Relaxed structures: Ge2Mo3C3Sn2

In Ge2Mo3C3Sn2, every Ge atom was replaced by Zr or Pb. Each began in the structure of Ge2Mo3C3Sn2, and the atoms and the lattice relaxed within its symmetry.

Zr2Mo3C3Sn2 (P3m1), held on the lattice of Ge2Mo3C3Sn2, relaxed in rev-vdW-DF2 (VASP):
{"group": "P3m1", "cell": {"a": 3.342, "c": 18.217}, "sites": [["C", "1a", 0, 0, 0.5352], ["C", "1b", "1/3", "2/3", 0.6712], ["C", "1c", "2/3", "1/3", 0.4186], ["Mo", "1a", 0, 0, 0.4142], ["Mo", "1b", "1/3", "2/3", 0.5667], ["Mo", "1c", "2/3", "1/3", 0.2991], ["Sn", "1a", 0, 0, 0.7349], ["Sn", "1b", "1/3", "2/3", 0.0278], ["Zr", "1a", 0, 0, 0.8937], ["Zr", "1b", "1/3", "2/3", 0.1887]]}
